Relaxed structures: Na2TaNbO6

A uniaxial stress strained Na2TaNbO6 along [010]. Positive strain is tensile. Indices refer to the conventional cell of the ordered crystal (Cm). On the tetragonal axes of the simpler crystal in which Na and Nb aren't told apart, [010] is of the type <110>. The atoms and the rest of the lattice relaxed, so that the only stress is the imposed one.

Na2TaNbO6 (Amm2), unstable to distortion according to a learned potential, relaxed in PBE (GPAW):
{"group": "Amm2", "cell": {"a": 7.904, "b": 5.637, "c": 5.687}, "sites": [["Na", "4c", 0.2507, 0, 0.015], ["Nb", "2b", 0.5, 0, 0.501], ["O", "4c", 0.251, 0, 0.4583], ["O", "4d", 0, 0.2472, 0.2142], ["O", "4e", 0.5, 0.2484, 0.2131], ["Ta", "2a", 0, 0, 0.4849]]}

Na2TaNbO6 (Amm2), +0.8% uniaxial strain along [010], relaxed in PBE (GPAW):
{"group": "Amm2", "cell": {"a": 7.894, "b": 5.682, "c": 5.669}, "sites": [["Na", "4c", 0.2506, 0, 0.014], ["Nb", "2b", 0.5, 0, 0.5019], ["O", "4c", 0.2511, 0, 0.4574], ["O", "4d", 0, 0.2479, 0.2145], ["O", "4e", 0.5, 0.2496, 0.2139], ["Ta", "2a", 0, 0, 0.4857]]}

Na2TaNbO6 (Amm2), +1.6% uniaxial strain along [010], relaxed in PBE (GPAW):
{"group": "Amm2", "cell": {"a": 7.882, "b": 5.727, "c": 5.653}, "sites": [["Na", "4c", 0.2505, 0, 0.0131], ["Nb", "2b", 0.5, 0, 0.5028], ["O", "4c", 0.2511, 0, 0.4562], ["O", "4d", 0, 0.2488, 0.2148], ["O", "4e", 0.5, 0.249, 0.7146], ["Ta", "2a", 0, 0, 0.4867]]}

Na2TaNbO6 (Amm2), +2.4% uniaxial strain along [010], relaxed in PBE (GPAW):
{"group": "Amm2", "cell": {"a": 7.87, "b": 5.773, "c": 5.64}, "sites": [["Na", "4c", 0.2504, 0, 0.0124], ["Nb", "2b", 0.5, 0, 0.5038], ["O", "4c", 0.2511, 0, 0.4548], ["O", "4d", 0, 0.2498, 0.2151], ["O", "4e", 0.5, 0.2475, 0.7154], ["Ta", "2a", 0, 0, 0.4878]]}

Na2TaNbO6 (Amm2), +2.4% uniaxial strain along [010], other dimensions held, relaxed in PBE (GPAW):
{"group": "Amm2", "cell": {"a": 7.903, "b": 5.773, "c": 5.688}, "sites": [["Na", "4c", 0.25, 0, 0.0163], ["Nb", "2b", 0.5, 0, 0.5037], ["O", "4c", 0.2509, 0, 0.4546], ["O", "4d", 0, 0.2497, 0.2135], ["O", "4e", 0.5, 0.2475, 0.7129], ["Ta", "2a", 0, 0, 0.4888]]}
